HfV3Se8 (P1)

HfV3Se8 was modelled from HfO2 (P21/c) by replacing 75% of the Hf by Zr in an ordered pattern, then replacing O by Se, then replacing Zr by V.

The geometry is from PBEsol (VASP, 500 eV cutoff). Values from the machine-learned potential MACE-MPA-0 follow a separate relaxation.

Computing times, on virtual CPUs of a shared server
Method | k-points | One run
PBEsol (VASP) | 5×5×5 | 4.6 min on 12 CPUs
MACE-MPA-0 | n/a | under 1 s on 1 CPU
One run is the wall time to compute the 12-atom cell from scratch, at fixed geometry with those k-points, plus any analysis of its bands, orbitals and charges, which differs between methods.

The density of states is a broadened average over interpolated bands, and can be 20% or more from the value at the Fermi level itself. The spins were started parallel, and another order may lie lower.

data_HfV3Se8
_symmetry_space_group_name_H-M 'P1'
_symmetry_Int_Tables_number 1
_cell_length_a 6.089
_cell_length_b 6.214
_cell_length_c 6.425
_cell_angle_alpha 90.29
_cell_angle_beta 99.29
_cell_angle_gamma 90.11
loop_
_atom_site_label
_atom_site_fract_x
_atom_site_fract_y
_atom_site_fract_z
Se1 0.432 0.7258 0.9822
Se2 0.5742 0.2397 0.5235
Se3 0.575 0.2752 0.003
Se4 0.4391 0.7557 0.5036
Se5 0.0699 0.3623 0.3353
Se6 0.9087 0.843 0.1589
Se7 0.9215 0.655 0.6557
Se8 0.0767 0.1497 0.8288
V1 0.2807 0.4395 0.6995
V2 0.7214 0.9413 0.8001
V3 0.7049 0.5576 0.2996
Hf1 0.2958 0.0552 0.2098

Property | PBEsol | MACE-MPA-0
Formation energy (eV/atom) | −0.660 | −0.641
Spin moment per atom (μB) | 0.25 | n/a
Volume per atom (Å³) | 20.00 | 20.59
Bulk modulus (GPa) | n/a | 51
Density of states within 0.4 eV of E_F (states/eV per atom) | 0.51 | n/a

It has no band gap in PBEsol, and the states at the Fermi level are mainly V d and Se p.

At 0 K, MACE-MPA-0 finds no imaginary vibration at the zone centre.